Relaxed structures: In2Al2AsSb3

Hydrostatic pressure was applied to In2Al2AsSb3. The atoms and the lattice relaxed at each pressure.

In2Al2AsSb3 (Imm2), unstable to distortion according to a learned potential, relaxed in PBE (our DFT code):
{"group": "Imm2", "cell": {"a": 5.746, "b": 5.851, "c": 12.204}, "sites": [["Al", "2a", 0, 0, 0.5188], ["Al", "2b", 0, 0.5, 0.7506], ["As", "2a", 0, 0, 0.7319], ["In", "2a", 0, 0, 0.9587], ["In", "2b", 0, 0.5, 0.2426], ["Sb", "2a", 0, 0, 0.2864], ["Sb", "2b", 0, 0.5, 0.5222], ["Sb", "2b", 0, 0.5, 0.9888]]}

In2Al2AsSb3 (Imm2), unstable to distortion according to a learned potential, relaxed in PBEsol (SIESTA):
{"group": "Imm2", "cell": {"a": 5.733, "b": 5.822, "c": 11.816}, "sites": [["Al", "2a", 0, 0, 0.5157], ["Al", "2b", 0, 0.5, 0.7502], ["As", "2a", 0, 0, 0.7352], ["In", "2a", 0, 0, 0.9707], ["In", "2b", 0, 0.5, 0.2471], ["Sb", "2a", 0, 0, 0.2746], ["Sb", "2b", 0, 0.5, 0.5164], ["Sb", "2b", 0, 0.5, 0.9901]]}

In2Al2AsSb3 (Imm2), at 0.5 GPa, relaxed in r2SCAN (our DFT code):
{"group": "Imm2", "cell": {"a": 5.699, "b": 5.801, "c": 11.991}, "sites": [["Al", "2a", 0, 0, 0.5184], ["Al", "2b", 0, 0.5, 0.75], ["As", "2a", 0, 0, 0.7338], ["In", "2a", 0, 0, 0.9617], ["In", "2b", 0, 0.5, 0.2437], ["Sb", "2a", 0, 0, 0.2826], ["Sb", "2b", 0, 0.5, 0.5198], ["Sb", "2b", 0, 0.5, 0.9899]]}

In2Al2AsSb3 (Imm2), at 0.5 GPa, relaxed in PBE (our DFT code):
{"group": "Imm2", "cell": {"a": 5.743, "b": 5.846, "c": 12.084}, "sites": [["Al", "2a", 0, 0, 0.5179], ["Al", "2b", 0, 0.5, 0.7506], ["As", "2a", 0, 0, 0.7324], ["In", "2a", 0, 0, 0.9615], ["In", "2b", 0, 0.5, 0.2444], ["Sb", "2a", 0, 0, 0.2834], ["Sb", "2b", 0, 0.5, 0.5207], ["Sb", "2b", 0, 0.5, 0.989]]}

In2Al2AsSb3 (Imm2), at 0.5 GPa, relaxed in PBEsol (SIESTA):
{"group": "Imm2", "cell": {"a": 5.723, "b": 5.811, "c": 11.756}, "sites": [["Al", "2a", 0, 0, 0.5153], ["Al", "2b", 0, 0.5, 0.7503], ["As", "2a", 0, 0, 0.7356], ["In", "2a", 0, 0, 0.9723], ["In", "2b", 0, 0.5, 0.2477], ["Sb", "2a", 0, 0, 0.2729], ["Sb", "2b", 0, 0.5, 0.5159], ["Sb", "2b", 0, 0.5, 0.9901]]}

In2Al2AsSb3 (Imm2), at 1 GPa, relaxed in r2SCAN (our DFT code):
{"group": "Imm2", "cell": {"a": 5.696, "b": 5.795, "c": 11.899}, "sites": [["Al", "2a", 0, 0, 0.5179], ["Al", "2b", 0, 0.5, 0.75], ["As", "2a", 0, 0, 0.7341], ["In", "2a", 0, 0, 0.9641], ["In", "2b", 0, 0.5, 0.2451], ["Sb", "2a", 0, 0, 0.2803], ["Sb", "2b", 0, 0.5, 0.5186], ["Sb", "2b", 0, 0.5, 0.9899]]}

In2Al2AsSb3 (Imm2), at 1 GPa, relaxed in PBE (our DFT code):
{"group": "Imm2", "cell": {"a": 5.738, "b": 5.839, "c": 11.985}, "sites": [["Al", "2a", 0, 0, 0.5172], ["Al", "2b", 0, 0.5, 0.7506], ["As", "2a", 0, 0, 0.7329], ["In", "2a", 0, 0, 0.9642], ["In", "2b", 0, 0.5, 0.2457], ["Sb", "2a", 0, 0, 0.2808], ["Sb", "2b", 0, 0.5, 0.5195], ["Sb", "2b", 0, 0.5, 0.9891]]}

In2Al2AsSb3 (Imm2), at 1 GPa, relaxed in PBEsol (SIESTA):
{"group": "Imm2", "cell": {"a": 5.715, "b": 5.798, "c": 11.702}, "sites": [["Al", "2a", 0, 0, 0.515], ["Al", "2b", 0, 0.5, 0.7502], ["As", "2a", 0, 0, 0.736], ["In", "2a", 0, 0, 0.9739], ["In", "2b", 0, 0.5, 0.248], ["Sb", "2a", 0, 0, 0.2715], ["Sb", "2b", 0, 0.5, 0.5152], ["Sb", "2b", 0, 0.5, 0.9902]]}

In2Al2AsSb3 (Imm2), at 2 GPa, relaxed in r2SCAN (our DFT code):
{"group": "Imm2", "cell": {"a": 5.683, "b": 5.778, "c": 11.762}, "sites": [["Al", "2a", 0, 0, 0.5171], ["Al", "2b", 0, 0.5, 0.75], ["As", "2a", 0, 0, 0.7348], ["In", "2a", 0, 0, 0.968], ["In", "2b", 0, 0.5, 0.2465], ["Sb", "2a", 0, 0, 0.2768], ["Sb", "2b", 0, 0.5, 0.517], ["Sb", "2b", 0, 0.5, 0.9898]]}

In2Al2AsSb3 (Imm2), at 2 GPa, relaxed in PBE (our DFT code):
{"group": "Imm2", "cell": {"a": 5.724, "b": 5.82, "c": 11.83}, "sites": [["Al", "2a", 0, 0, 0.5161], ["Al", "2b", 0, 0.5, 0.7505], ["As", "2a", 0, 0, 0.7339], ["In", "2a", 0, 0, 0.9687], ["In", "2b", 0, 0.5, 0.2472], ["Sb", "2a", 0, 0, 0.2764], ["Sb", "2b", 0, 0.5, 0.5178], ["Sb", "2b", 0, 0.5, 0.9893]]}

In2Al2AsSb3 (Imm2), at 2 GPa, relaxed in PBEsol (SIESTA):
{"group": "Imm2", "cell": {"a": 5.695, "b": 5.774, "c": 11.617}, "sites": [["Al", "2a", 0, 0, 0.5148], ["Al", "2b", 0, 0.5, 0.75], ["As", "2a", 0, 0, 0.7367], ["In", "2a", 0, 0, 0.9764], ["In", "2b", 0, 0.5, 0.2483], ["Sb", "2a", 0, 0, 0.2694], ["Sb", "2b", 0, 0.5, 0.5143], ["Sb", "2b", 0, 0.5, 0.9901]]}
